Relaxed structures: HfZrTi2Si8

One point defect at a time was put into HfZrTi2Si8: Ti vacancy (site 1 of 2); Zr-on-Hf antisite. The perfect cell has 48 atoms. Its lattice was held, and the atoms relaxed.

A neutral Ti vacancy (site 1 of 2) in HfZrTi2Si8 (Pmm2), 48-atom cell, relaxed in r2SCAN:
{"group": "Fmm2", "cell": {"a": 7.231, "b": 14.395, "c": 28.24}, "sites": [["Hf", "8c", 0, 0.1248, 0.6944], ["Hf", "8c", 0, 0.1249, 0.1943], ["Si", "4a", 0, 0, 0.1187], ["Si", "4a", 0, 0, 0.2761], ["Si", "4a", 0, 0, 0.6185], ["Si", "4a", 0, 0, 0.7769], ["Si", "8b", 0.25, 0.25, 0.2225], ["Si", "8b", 0.25, 0.25, 0.3823], ["Si", "8c", 0, 0.123, 0.5256], ["Si", "8c", 0, 0.1244, 0.8818], ["Si", "8c", 0, 0.1245, 0.3841], ["Si", "8c", 0, 0.1264, 0.0249], ["Si", "8c", 0, 0.2495, 0.777], ["Si", "8c", 0, 0.2499, 0.6187], ["Si", "8d", 0.2436, 0, 0.3853], ["Si", "8d", 0.2495, 0, 0.7222], ["Si", "16e", 0.2421, 0.1191, 0.4696], ["Si", "16e", 0.2495, 0.1253, 0.6186], ["Ti", "4a", 0, 0, 0.9516], ["Ti", "8b", 0.25, 0.25, 0.0497], ["Ti", "8c", 0, 0.2496, 0.4524], ["Ti", "8d", 0.2465, 0, 0.0488], ["Zr", "16e", 0.2484, 0.1246, 0.3063]]}

A neutral Ti vacancy (site 1 of 2) in HfZrTi2Si8 (Pmm2), 48-atom cell, relaxed in PBEsol:
{"group": "Fmm2", "cell": {"a": 7.212, "b": 14.357, "c": 27.825}, "sites": [["Hf", "8c", 0, 0.1249, 0.305], ["Hf", "8c", 0, 0.125, 0.8051], ["Si", "4a", 0, 0, 0.2219], ["Si", "4a", 0, 0, 0.3813], ["Si", "4a", 0, 0, 0.7229], ["Si", "4a", 0, 0, 0.8812], ["Si", "8b", 0.25, 0.25, 0.118], ["Si", "8b", 0.25, 0.25, 0.2781], ["Si", "8c", 0, 0.1231, 0.4732], ["Si", "8c", 0, 0.1244, 0.1186], ["Si", "8c", 0, 0.1245, 0.6161], ["Si", "8c", 0, 0.1263, 0.9743], ["Si", "8c", 0, 0.2495, 0.2216], ["Si", "8c", 0, 0.2499, 0.3813], ["Si", "8d", 0.2439, 0, 0.6151], ["Si", "8d", 0.2495, 0, 0.2786], ["Si", "16e", 0.2408, 0.1186, 0.5313], ["Si", "16e", 0.2496, 0.1253, 0.3812], ["Ti", "4a", 0, 0, 0.0483], ["Ti", "8b", 0.25, 0.25, 0.4507], ["Ti", "8c", 0, 0.2499, 0.5474], ["Ti", "8d", 0.2467, 0, 0.9514], ["Zr", "16e", 0.2483, 0.1245, 0.6943]]}

A neutral Zr-on-Hf antisite in HfZrTi2Si8 (Pmm2), 48-atom cell, relaxed in r2SCAN:
{"group": "Fmm2", "cell": {"a": 7.231, "b": 14.395, "c": 28.24}, "sites": [["Hf", "4a", 0, 0, 0.5688], ["Hf", "8c", 0, 0.2499, 0.0687], ["Si", "4a", 0, 0, 0.2569], ["Si", "4a", 0, 0, 0.4031], ["Si", "4a", 0, 0, 0.7569], ["Si", "4a", 0, 0, 0.9032], ["Si", "8b", 0.25, 0.25, 0.3473], ["Si", "8b", 0.25, 0.25, 0.4937], ["Si", "8c", 0, 0.1251, 0.4936], ["Si", "8c", 0, 0.1252, 0.6511], ["Si", "8c", 0, 0.1253, 0.9933], ["Si", "8c", 0, 0.1254, 0.1511], ["Si", "8c", 0, 0.2499, 0.9031], ["Si", "8c", 0, 0.25, 0.757], ["Si", "8d", 0.2493, 0, 0.4935], ["Si", "8d", 0.25, 0, 0.8473], ["Si", "16e", 0.2494, 0.1254, 0.597], ["Si", "16e", 0.25, 0.125, 0.2572], ["Ti", "8c", 0, 0.125, 0.827], ["Ti", "8c", 0, 0.125, 0.327], ["Ti", "16e", 0.2498, 0.1251, 0.4238], ["Zr", "4a", 0, 0, 0.0688], ["Zr", "8b", 0.25, 0.25, 0.1809], ["Zr", "8d", 0.25, 0, 0.1807]]}

A neutral Zr-on-Hf antisite in HfZrTi2Si8 (Pmm2), 48-atom cell, relaxed in PBEsol:
{"group": "Fmm2", "cell": {"a": 7.212, "b": 14.357, "c": 27.825}, "sites": [["Hf", "4a", 0, 0, 0.4306], ["Hf", "8c", 0, 0.2498, 0.9306], ["Si", "4a", 0, 0, 0.0959], ["Si", "4a", 0, 0, 0.2435], ["Si", "4a", 0, 0, 0.596], ["Si", "4a", 0, 0, 0.7435], ["Si", "8b", 0.25, 0.25, 0.0061], ["Si", "8b", 0.25, 0.25, 0.1537], ["Si", "8c", 0, 0.1251, 0.5062], ["Si", "8c", 0, 0.1251, 0.3477], ["Si", "8c", 0, 0.1252, 0.0065], ["Si", "8c", 0, 0.1253, 0.8477], ["Si", "8c", 0, 0.2499, 0.096], ["Si", "8c", 0, 0.25, 0.2434], ["Si", "8d", 0.2494, 0, 0.5063], ["Si", "8d", 0.25, 0, 0.1537], ["Si", "16e", 0.2494, 0.1253, 0.4039], ["Si", "16e", 0.25, 0.125, 0.7431], ["Ti", "8c", 0, 0.125, 0.1728], ["Ti", "8c", 0, 0.125, 0.6728], ["Ti", "16e", 0.2498, 0.1251, 0.5765], ["Zr", "4a", 0, 0, 0.9305], ["Zr", "8b", 0.25, 0.25, 0.3198], ["Zr", "8d", 0.25, 0, 0.3199]]}
